Relaxed structures: Ti4NiZn

In Ti4NiZn, a fraction x of the Ti atoms was replaced by V. Every composition used one cell of 12 atoms with 8 of these sites, and the atoms and the lattice relaxed.

Ti4NiZn (P4/mmm), relaxed in BEEF-vdW (VASP):
{"group": "P4/mmm", "cell": {"a": 2.993, "c": 10.439}, "sites": [["Ni", "1a", 0, 0, 0], ["Ti", "2g", 0, 0, 0.3266], ["Ti", "2h", 0.5, 0.5, 0.1497], ["Zn", "1d", 0.5, 0.5, 0.5]]}

Ti4NiZn (P4/mmm), relaxed in r2SCAN+rVV10 (our DFT code):
{"group": "P4/mmm", "cell": {"a": 2.97, "c": 10.287}, "sites": [["Ni", "1a", 0, 0, 0], ["Ti", "2g", 0, 0, 0.3285], ["Ti", "2h", 0.5, 0.5, 0.1495], ["Zn", "1d", 0.5, 0.5, 0.5]]}

Ti4NiZn (P4/mmm), relaxed in HSE06 (our DFT code):
{"group": "P4/mmm", "cell": {"a": 2.966, "c": 10.416}, "sites": [["Ni", "1a", 0, 0, 0], ["Ti", "2g", 0, 0, 0.3254], ["Ti", "2h", 0.5, 0.5, 0.1497], ["Zn", "1d", 0.5, 0.5, 0.5]]}

Ti4NiZn (P4/mmm), relaxed in HSEsol (our DFT code):
{"group": "P4/mmm", "cell": {"a": 2.941, "c": 10.297}, "sites": [["Ni", "1a", 0, 0, 0], ["Ti", "2g", 0, 0, 0.326], ["Ti", "2h", 0.5, 0.5, 0.1497], ["Zn", "1d", 0.5, 0.5, 0.5]]}

Ti3VNiZn (Imm2), relaxed in PBEsol (our DFT code):
{"group": "Imm2", "cell": {"a": 4.172, "b": 4.176, "c": 19.744}, "sites": [["Ni", "2a", 0, 0, 0.4998], ["Ni", "2a", 0, 0, 0.9977], ["Ti", "2a", 0, 0, 0.3358], ["Ti", "2a", 0, 0, 0.6667], ["Ti", "2a", 0, 0, 0.8373], ["Ti", "2b", 0, 0.5, 0.0777], ["Ti", "2b", 0, 0.5, 0.5762], ["Ti", "2b", 0, 0.5, 0.9264], ["V", "2a", 0, 0, 0.1631], ["V", "2b", 0, 0.5, 0.4222], ["Zn", "2b", 0, 0.5, 0.2484], ["Zn", "2b", 0, 0.5, 0.7485]]}

Ti3VNiZn (Imm2), relaxed in BEEF-vdW (VASP):
{"group": "Imm2", "cell": {"a": 4.209, "b": 4.213, "c": 20.307}, "sites": [["Ni", "2a", 0, 0, 0.5], ["Ni", "2a", 0, 0, 0.9976], ["Ti", "2a", 0, 0, 0.3366], ["Ti", "2a", 0, 0, 0.6662], ["Ti", "2a", 0, 0, 0.8379], ["Ti", "2b", 0, 0.5, 0.0775], ["Ti", "2b", 0, 0.5, 0.5762], ["Ti", "2b", 0, 0.5, 0.9264], ["V", "2a", 0, 0, 0.1623], ["V", "2b", 0, 0.5, 0.4219], ["Zn", "2b", 0, 0.5, 0.2487], ["Zn", "2b", 0, 0.5, 0.7488]]}

Ti3VNiZn (Imm2), relaxed in r2SCAN+rVV10 (our DFT code):
{"group": "Imm2", "cell": {"a": 4.19, "b": 4.193, "c": 19.843}, "sites": [["Ni", "2a", 0, 0, 0.5001], ["Ni", "2a", 0, 0, 0.9976], ["Ti", "2a", 0, 0, 0.3355], ["Ti", "2a", 0, 0, 0.6671], ["Ti", "2a", 0, 0, 0.837], ["Ti", "2b", 0, 0.5, 0.0776], ["Ti", "2b", 0, 0.5, 0.5762], ["Ti", "2b", 0, 0.5, 0.9265], ["V", "2a", 0, 0, 0.1634], ["V", "2b", 0, 0.5, 0.4221], ["Zn", "2b", 0, 0.5, 0.2485], ["Zn", "2b", 0, 0.5, 0.7484]]}

Ti3VNiZn (Imm2), relaxed in HSE06 (our DFT code) (doubtful: it relaxed to a cell whose proportions differ from the given one's by over 8%):
{"group": "Imm2", "cell": {"a": 4.032, "b": 4.083, "c": 21.456}, "sites": [["Ni", "2a", 0, 0, 0.5074], ["Ni", "2a", 0, 0, 0.989], ["Ti", "2a", 0, 0, 0.3371], ["Ti", "2a", 0, 0, 0.6664], ["Ti", "2a", 0, 0, 0.8389], ["Ti", "2b", 0, 0.5, 0.077], ["Ti", "2b", 0, 0.5, 0.576], ["Ti", "2b", 0, 0.5, 0.9274], ["V", "2a", 0, 0, 0.1624], ["V", "2b", 0, 0.5, 0.4207], ["Zn", "2b", 0, 0.5, 0.249], ["Zn", "2b", 0, 0.5, 0.7487]]}

Ti3VNiZn (Imm2), relaxed in HSEsol (our DFT code) (doubtful: it relaxed to a cell whose proportions differ from the given one's by over 8%):
{"group": "Imm2", "cell": {"a": 3.951, "b": 4.035, "c": 21.533}, "sites": [["Ni", "2a", 0, 0, 0.5071], ["Ni", "2a", 0, 0, 0.9891], ["Ti", "2a", 0, 0, 0.3373], ["Ti", "2a", 0, 0, 0.6663], ["Ti", "2a", 0, 0, 0.8389], ["Ti", "2b", 0, 0.5, 0.0767], ["Ti", "2b", 0, 0.5, 0.5754], ["Ti", "2b", 0, 0.5, 0.9279], ["V", "2a", 0, 0, 0.162], ["V", "2b", 0, 0.5, 0.4213], ["Zn", "2b", 0, 0.5, 0.2491], ["Zn", "2b", 0, 0.5, 0.7487]]}

Ti2V2NiZn (I-4m2), unstable to distortion according to a learned potential, relaxed in PBEsol (our DFT code):
{"group": "I-4m2", "cell": {"a": 4.27, "c": 18.108}, "sites": [["Ni", "2a", 0, 0, 0], ["Ni", "2b", 0, 0, 0.5], ["Ti", "4e", 0, 0, 0.3336], ["Ti", "4f", 0, 0.5, 0.5731], ["V", "4e", 0, 0, 0.1598], ["V", "4f", 0, 0.5, 0.0854], ["Zn", "2c", 0, 0.5, 0.25], ["Zn", "2d", 0, 0.5, 0.75]]}

Ti2V2NiZn (I-4m2), unstable to distortion according to a learned potential, relaxed in BEEF-vdW (VASP):
{"group": "I-4m2", "cell": {"a": 4.32, "c": 18.531}, "sites": [["Ni", "2a", 0, 0, 0], ["Ni", "2b", 0, 0, 0.5], ["Ti", "4e", 0, 0, 0.3342], ["Ti", "4f", 0, 0.5, 0.5732], ["V", "4e", 0, 0, 0.1591], ["V", "4f", 0, 0.5, 0.0853], ["Zn", "2c", 0, 0.5, 0.25], ["Zn", "2d", 0, 0.5, 0.75]]}

Ti2V2NiZn (I-4m2), unstable to distortion according to a learned potential, relaxed in r2SCAN+rVV10 (our DFT code):
{"group": "I-4m2", "cell": {"a": 4.266, "c": 18.366}, "sites": [["Ni", "2a", 0, 0, 0], ["Ni", "2b", 0, 0, 0.5], ["Ti", "4e", 0, 0, 0.3331], ["Ti", "4f", 0, 0.5, 0.573], ["V", "4e", 0, 0, 0.1599], ["V", "4f", 0, 0.5, 0.0843], ["Zn", "2c", 0, 0.5, 0.25], ["Zn", "2d", 0, 0.5, 0.75]]}

Ti2V2NiZn (I-4m2), unstable to distortion according to a learned potential, relaxed in HSE06 (our DFT code):
{"group": "I-4m2", "cell": {"a": 4.268, "c": 18.493}, "sites": [["Ni", "2a", 0, 0, 0], ["Ni", "2b", 0, 0, 0.5], ["Ti", "4e", 0, 0, 0.3343], ["Ti", "4f", 0, 0.5, 0.5712], ["V", "4e", 0, 0, 0.1572], ["V", "4f", 0, 0.5, 0.0867], ["Zn", "2c", 0, 0.5, 0.25], ["Zn", "2d", 0, 0.5, 0.75]]}

Ti2V2NiZn (I-4m2), unstable to distortion according to a learned potential, relaxed in HSEsol (our DFT code):
{"group": "I-4m2", "cell": {"a": 4.235, "c": 18.255}, "sites": [["Ni", "2a", 0, 0, 0], ["Ni", "2b", 0, 0, 0.5], ["Ti", "4e", 0, 0, 0.3341], ["Ti", "4f", 0, 0.5, 0.5712], ["V", "4e", 0, 0, 0.1576], ["V", "4f", 0, 0.5, 0.0868], ["Zn", "2c", 0, 0.5, 0.25], ["Zn", "2d", 0, 0.5, 0.75]]}

TiV3NiZn (I4/mmm), unstable to distortion according to a learned potential, relaxed in PBEsol (our DFT code):
{"group": "I4/mmm", "cell": {"a": 3.602, "c": 24.111}, "sites": [["Ni", "4d", 0, 0.5, 0.25], ["Ti", "4e", 0, 0, 0.3248], ["V", "4e", 0, 0, 0.1716], ["V", "8g", 0, 0.5, 0.0861], ["Zn", "2a", 0, 0, 0], ["Zn", "2b", 0, 0, 0.5]]}

TiV3NiZn (I4/mmm), unstable to distortion according to a learned potential, relaxed in BEEF-vdW (VASP):
{"group": "I4/mmm", "cell": {"a": 3.667, "c": 24.433}, "sites": [["Ni", "4d", 0, 0.5, 0.25], ["Ti", "4e", 0, 0, 0.3247], ["V", "4e", 0, 0, 0.171], ["V", "8g", 0, 0.5, 0.0868], ["Zn", "2a", 0, 0, 0], ["Zn", "2b", 0, 0, 0.5]]}

TiV3NiZn (I4/mmm), unstable to distortion according to a learned potential, relaxed in r2SCAN+rVV10 (our DFT code):
{"group": "I4/mmm", "cell": {"a": 3.619, "c": 24.18}, "sites": [["Ni", "4d", 0, 0.5, 0.25], ["Ti", "4e", 0, 0, 0.3238], ["V", "4e", 0, 0, 0.1707], ["V", "8g", 0, 0.5, 0.0859], ["Zn", "2a", 0, 0, 0], ["Zn", "2b", 0, 0, 0.5]]}

TiV3NiZn (I4/mmm), unstable to distortion according to a learned potential, relaxed in HSE06 (our DFT code):
{"group": "I4/mmm", "cell": {"a": 3.615, "c": 24.489}, "sites": [["Ni", "4d", 0, 0.5, 0.25], ["Ti", "4e", 0, 0, 0.3198], ["V", "4e", 0, 0, 0.1648], ["V", "8g", 0, 0.5, 0.0864], ["Zn", "2a", 0, 0, 0], ["Zn", "2b", 0, 0, 0.5]]}

TiV3NiZn (I4/mmm), unstable to distortion according to a learned potential, relaxed in HSEsol (our DFT code):
{"group": "I4/mmm", "cell": {"a": 3.577, "c": 24.288}, "sites": [["Ni", "4d", 0, 0.5, 0.25], ["Ti", "4e", 0, 0, 0.3197], ["V", "4e", 0, 0, 0.1647], ["V", "8g", 0, 0.5, 0.0861], ["Zn", "2a", 0, 0, 0], ["Zn", "2b", 0, 0, 0.5]]}

V4NiZn (P4/mmm), relaxed in PBEsol (our DFT code):
{"group": "P4/mmm", "cell": {"a": 2.494, "c": 12.083}, "sites": [["Ni", "1a", 0, 0, 0], ["V", "2g", 0, 0, 0.3253], ["V", "2h", 0.5, 0.5, 0.152], ["Zn", "1d", 0.5, 0.5, 0.5]]}

V4NiZn (P4/mmm), relaxed in BEEF-vdW (VASP):
{"group": "P4/mmm", "cell": {"a": 2.535, "c": 12.269}, "sites": [["Ni", "1a", 0, 0, 0], ["V", "2g", 0, 0, 0.3243], ["V", "2h", 0.5, 0.5, 0.1525], ["Zn", "1d", 0.5, 0.5, 0.5]]}

V4NiZn (P4/mmm), relaxed in r2SCAN+rVV10 (our DFT code):
{"group": "P4/mmm", "cell": {"a": 2.501, "c": 12.139}, "sites": [["Ni", "1a", 0, 0, 0], ["V", "2g", 0, 0, 0.3254], ["V", "2h", 0.5, 0.5, 0.1518], ["Zn", "1d", 0.5, 0.5, 0.5]]}

V4NiZn (P4/mmm), relaxed in HSE06 (our DFT code):
{"group": "P4/mmm", "cell": {"a": 2.495, "c": 12.243}, "sites": [["Ni", "1a", 0, 0, 0], ["V", "2g", 0, 0, 0.3224], ["V", "2h", 0.5, 0.5, 0.1518], ["Zn", "1d", 0.5, 0.5, 0.5]]}

V4NiZn (P4/mmm), relaxed in HSEsol (our DFT code):
{"group": "P4/mmm", "cell": {"a": 2.471, "c": 12.133}, "sites": [["Ni", "1a", 0, 0, 0], ["V", "2g", 0, 0, 0.323], ["V", "2h", 0.5, 0.5, 0.1517], ["Zn", "1d", 0.5, 0.5, 0.5]]}
